Relaxed structures: SrAg2SeTe

One point defect at a time was put into SrAg2SeTe: Te-on-Se antisite; Sr vacancy; Se-on-Ag antisite (next to 3 Ag, 3 Se and 1 Te). The perfect cell has 30 atoms. Its lattice was held, and the atoms relaxed.

SrAg2SeTe (P3m1), relaxed in r2SCAN (VASP):
{"group": "P3m1", "cell": {"a": 4.568, "c": 7.51}, "sites": [["Ag", "1a", 0, 0, 0.0067], ["Ag", "1c", "2/3", "1/3", 0.2396], ["Se", "1c", "2/3", "1/3", 0.8718], ["Sr", "1b", "1/3", "2/3", 0.651], ["Te", "1a", 0, 0, 0.3848]]}

A neutral Te-on-Se antisite in SrAg2SeTe (P3m1), 30-atom cell, relaxed in r2SCAN (VASP):
{"group": "P31m", "cell": {"a": 7.912, "c": 15.021}, "sites": [["Ag", "1a", 0, 0, 0.1172], ["Ag", "1a", 0, 0, 0.6386], ["Ag", "2b", "1/3", "2/3", 0.1196], ["Ag", "2b", "1/3", "2/3", 0.6172], ["Ag", "3c", 0, 0.3348, 0.0015], ["Ag", "3c", 0, 0.3472, 0.5042], ["Se", "1a", 0, 0, 0.9352], ["Se", "2b", "1/3", "2/3", 0.4333], ["Se", "2b", "1/3", "2/3", 0.9358], ["Sr", "3c", 0, 0.6597, 0.3216], ["Sr", "3c", 0, 0.6679, 0.8261], ["Te", "1a", 0, 0, 0.4459], ["Te", "3c", 0, 0.331, 0.1902], ["Te", "3c", 0, 0.339, 0.6941]]}

A neutral Te-on-Se antisite in SrAg2SeTe (P3m1), 30-atom cell, relaxed in PBEsol (VASP):
{"group": "P31m", "cell": {"a": 7.804, "c": 14.721}, "sites": [["Ag", "1a", 0, 0, 0.1202], ["Ag", "1a", 0, 0, 0.6433], ["Ag", "2b", "1/3", "2/3", 0.1213], ["Ag", "2b", "1/3", "2/3", 0.6181], ["Ag", "3c", 0, 0.3344, 0.9989], ["Ag", "3c", 0, 0.3488, 0.5012], ["Se", "1a", 0, 0, 0.9371], ["Se", "2b", "1/3", "2/3", 0.4338], ["Se", "2b", "1/3", "2/3", 0.9369], ["Sr", "3c", 0, 0.6615, 0.3216], ["Sr", "3c", 0, 0.6685, 0.8262], ["Te", "1a", 0, 0, 0.449], ["Te", "3c", 0, 0.3317, 0.1896], ["Te", "3c", 0, 0.3401, 0.6932]]}

A neutral Sr vacancy in SrAg2SeTe (P3m1), 30-atom cell, spin-polarized, relaxed in r2SCAN (VASP):
{"group": "P31m", "cell": {"a": 7.912, "c": 15.021}, "sites": [["Ag", "3c", 0, 0.336, 0.6181], ["Ag", "3c", 0, 0.3477, 0.1285], ["Ag", "3c", 0, 0.6615, 0.0041], ["Ag", "3c", 0, 0.6671, 0.4929], ["Se", "3c", 0, 0.3323, 0.9367], ["Se", "3c", 0, 0.3376, 0.4386], ["Sr", "1a", 0, 0, 0.8273], ["Sr", "2b", "1/3", "2/3", 0.3301], ["Sr", "2b", "1/3", "2/3", 0.8259], ["Te", "3c", 0, 0.669, 0.6892], ["Te", "3c", 0, 0.6785, 0.1909]]}

A neutral Sr vacancy in SrAg2SeTe (P3m1), 30-atom cell, spin-polarized, relaxed in PBEsol (VASP):
{"group": "P31m", "cell": {"a": 7.804, "c": 14.721}, "sites": [["Ag", "3c", 0, 0.3366, 0.6189], ["Ag", "3c", 0, 0.3524, 0.1291], ["Ag", "3c", 0, 0.6611, 0.4918], ["Ag", "3c", 0, 0.6623, 0.0028], ["Se", "3c", 0, 0.332, 0.4381], ["Se", "3c", 0, 0.3322, 0.9385], ["Sr", "1a", 0, 0, 0.8276], ["Sr", "2b", "1/3", "2/3", 0.329], ["Sr", "2b", "1/3", "2/3", 0.826], ["Te", "3c", 0, 0.6693, 0.6884], ["Te", "3c", 0, 0.6836, 0.1918]]}

A neutral Se-on-Ag antisite (next to 3 Ag, 3 Se and 1 Te) in SrAg2SeTe (P3m1), 30-atom cell, spin-polarized, relaxed in r2SCAN (VASP):
30
Lattice="6.8519 3.956 0 -6.8519 3.956 0 0 0 15.0205" pbc="T T T"
Ag -2.484 3.965 0.01
Ag 2.749 4.105 0.163
Ag -2.153 6.496 1.754
Ag 2.312 6.533 1.765
Ag 0.094 2.547 2.327
Te -2.26 3.891 2.886
Te 2.43 3.901 2.947
Te 0.079 7.768 2.883
Sr -4.521 5.176 4.919
Sr 0.067 5.205 4.917
Sr 4.697 5.19 4.929
Se 2.384 6.5 6.545
Se 0.073 2.582 6.578
Se -2.222 6.502 6.556
Ag 0.111 7.822 7.44
Ag 2.377 3.887 7.507
Ag -2.25 3.909 7.596
Ag -0.249 2.639 9.349
Ag 4.444 2.637 9.332
Ag 2.235 6.502 9.321
Te 6.781 3.936 10.24
Te 2.095 3.861 10.34
Te -2.441 3.991 10.443
Sr 4.397 5.165 12.192
Sr -0.061 5.422 12.375
Sr 2.005 1.289 12.569
Se -2.413 6.428 13.984
Se 2.371 6.465 14.016
Se -0.454 0.919 14.352
Se 0.169 3.226 14.479

A neutral Se-on-Ag antisite (next to 3 Ag, 3 Se and 1 Te) in SrAg2SeTe (P3m1), 30-atom cell, spin-polarized, relaxed in PBEsol (VASP):
30
Lattice="6.7581 3.9018 0 -6.7581 3.9018 0 0 0 14.7211" pbc="T T T"
Ag 2.642 4.028 0.121
Ag -2.158 6.404 1.757
Ag 2.316 6.433 1.761
Ag 0.108 2.521 2.283
Te -2.22 3.843 2.826
Te 0.084 7.661 2.783
Te 2.41 3.859 2.893
Sr -2.092 1.223 4.828
Sr -4.46 5.108 4.818
Sr 0.076 5.134 4.817
Se -2.176 6.411 6.432
Se 2.371 6.411 6.413
Se 0.089 2.549 6.499
Ag 2.366 3.843 7.305
Ag 0.12 7.704 7.257
Ag -2.194 3.843 7.405
Ag 4.377 2.639 9.15
Ag 2.199 6.428 9.13
Ag -0.27 2.618 9.245
Te 6.689 3.887 10.027
Te 2.058 3.827 10.118
Te -2.439 3.983 10.225
Sr 4.331 5.136 11.925
Sr -0.053 5.341 12.15
Sr 1.959 1.286 12.325
Se -2.366 6.358 13.733
Se 2.335 6.393 13.764
Se -0.497 0.775 14.054
Se 0.141 3.114 14.219
Ag -2.421 3.901 14.694
